Monoclinic Fe3Ni3P2 from first principles

The starting structure is Materials Project mp-1224865.

VASP relaxed the atoms and the lattice in PBE, with PBE PAW potentials (P, Fe_pv, Ni_pv), a 520 eV cutoff, Gaussian smearing of 0.1 eV and 7×7×7 k-points along the computed cell's own vectors. The spins are collinear and spin–orbit coupling is left out, so no moment has an orbital part. An atom's moment is the part within a sphere round it, so the atoms' moments needn't add up to the cell's. In a test, such moments on V to Ni lay typically 0.2 to 0.4 μB from measured ordered moments. In a test, a search of spin orders like the one below ended with antiparallel spins for three in four known antiferromagnets, and with parallel ones for seven in eight ferromagnets.

Computing times, on virtual CPUs of a shared Intel Xeon server
Method | k-points | Work | Runs | Total CPU time
PBE (VASP) | 7×7×7 | 1 cell of 16 atoms, relaxed | 4 | 12 h
A total includes any relaxation, mostly from another method's geometry, and further runs for band edges, spin states, other properties or references, whose cells and meshes can differ.

The PBE formation energy is against the pure elements, each relaxed by the same method, and has no fitted corrections. In a test on known compounds, such values lay typically 0.05 eV per atom from measured enthalpies, and over 0.18 in one case of ten. It doesn't show whether the crystal is stable against other compounds.

Net spin moment of the 16-atom cell: PBE gives 12.82 μB
Formation energy: PBE gives −0.396 eV/atom
Volume: PBE gives 11.07 Å³ per atom

In PBE the state given has parallel spins, and no gap or one of under 0.1 eV. Its spins started with sizes of 3 μB on Fe and 1.5 μB on Ni. The crystal was first relaxed from a start with parallel spins, and two other patterns of signs were then tried at that geometry. The first state is the one given. The nearest other had antiparallel spins that don't cancel, with a net moment of 10.83 μB for this cell, and lay 15 meV per atom of Fe above it. An order that wasn't tried may lie lower. The relaxation kept the symmetry of the atoms and their starting spins. Any distortions of under 0.02 Å were then averaged out.

The crystal is monoclinic, C2 (No. 5), with a = 12.672 Å, b = 4.402 Å, c = 8.957 Å, β = 134.8°. These and the sites are of the conventional cell, and the computed one has 16 atoms.

Element | Site | Position | Spin moment in PBE (μB)
P | 4c | 0.4521, 0.0165, 0.2420 | −0.03
P | 4c | 0.2918, 0.4831, 0.3413 | −0.04
Fe | 4c | 0.1062, 0.7701, 0.0284 | 2.34
Fe | 4c | 0.0757, 0.2285, 0.1835 | 2.33
Fe | 4c | 0.0335, 0.0228, 0.6704 | 1.47
Ni | 4c | 0.2199, 0.2525, 0.0509 | 0.27
Ni | 4c | 0.3308, 0.2479, 0.6115 | 0.16
Ni | 4c | 0.1365, 0.4787, 0.6051 | 0.07